Relaxed structures: AlB5N6

One point defect at a time was put into AlB5N6: N vacancy (site 1 of 6); N vacancy (site 6 of 6). The perfect cell has 36 atoms. Its lattice was held, and the atoms relaxed.

A neutral N vacancy (site 1 of 6) in AlB5N6 (Cm), 36-atom cell, spin-polarized, relaxed in rVV10:
35
Lattice="-4.0186 0 5.866 6.5375 -3.8969 0.3343 6.5375 3.8969 0.3343" pbc="T T T"
N 0.909 0 0.632
N 7.465 -1.316 0.932
N 7.465 1.316 0.932
B 1.626 -1.276 1.125
B 1.626 1.276 1.125
B -0.488 0 1.295
B 8.182 0 1.357
B 6.048 -1.3 1.583
B 6.048 1.3 1.583
N 5.459 0 1.792
N 5.463 -2.594 1.932
N 5.463 2.594 1.932
N 2.675 -1.268 1.991
N 2.675 1.268 1.991
N 9.286 0 2.143
Al 3.68 -2.589 2.527
Al 3.68 2.589 2.527
Al 3.768 0 2.664
B 5.265 0 4.465
N 3.833 -2.594 4.561
N -0.517 0 4.555
N 3.833 2.594 4.561
B 5.333 -2.597 4.756
N 5.992 -1.293 4.787
B 0.939 0 4.794
N 5.992 1.293 4.787
B 5.333 2.597 4.756
N 1.627 -1.305 4.887
N 1.627 1.305 4.887
B 7.445 -1.286 5.055
B 7.445 1.286 5.055
B 3.08 -1.407 5.238
N 8.157 0 5.172
B 3.08 1.407 5.238
B 9.66 0 5.452

A neutral N vacancy (site 6 of 6) in AlB5N6 (Cm), 36-atom cell, spin-polarized, relaxed in rVV10:
35
Lattice="-4.0186 0 5.866 6.5375 -3.8969 0.3343 6.5375 3.8969 0.3343" pbc="T T T"
N 7.396 -1.318 0.971
N 7.396 1.318 0.971
B 1.465 -1.273 1.23
B 1.465 1.273 1.23
B 8.125 0 1.399
B -0.225 0 1.477
B 6.019 -1.291 1.62
B 6.019 1.291 1.62
N 5.518 -2.616 1.933
N 2.64 -1.272 1.896
N 5.4 0 1.934
N 2.64 1.272 1.896
N 5.518 2.616 1.933
N 9.268 0 2.131
Al 3.719 -2.581 2.402
Al 3.719 2.581 2.402
Al 3.637 0 2.607
N 3.851 -2.592 4.508
N -0.513 0 4.54
N 3.851 2.592 4.508
N 3.847 0 4.586
B 0.947 0 4.743
B 5.337 -2.602 4.768
N 1.64 -1.299 4.842
B 5.341 0 4.794
N 1.64 1.299 4.842
B 5.337 2.602 4.768
N 6.025 -1.3 4.894
N 6.025 1.3 4.894
B 3.132 -1.313 5.103
B 7.485 -1.306 5.08
N 8.194 0 5.13
B 3.132 1.313 5.103
B 7.485 1.306 5.08
B 9.66 0 5.17
